Relaxed structures: Ta2O5

In Ta2O5, every Ta atom was replaced by V or Nb. Each began in the structure of Ta2O5, and the atoms and the lattice relaxed within its symmetry.

V2O5 (R-3m), relaxed in PBE:
{"group": "R-3m", "cell": {"a": 5.805, "c": 12.911}, "sites": [["O", "6c", 0, 0, 0.165], ["O", "9e", 0, 0.5, 0], ["V", "6c", 0, 0, 0.2884]]}

V2O5 (C2/m), held on the lattice of Ta2O5, relaxed in PBE:
{"group": "C2/m", "cell": {"a": 8.679, "b": 6.718, "c": 5.961, "beta": 131.76}, "sites": [["O", "2d", 0, 0.5, 0.5], ["O", "4e", 0.25, 0.25, 0], ["O", "4i", 0.132, 0, 0.267], ["V", "4i", 0.2497, 0.5, 0.8578]]}
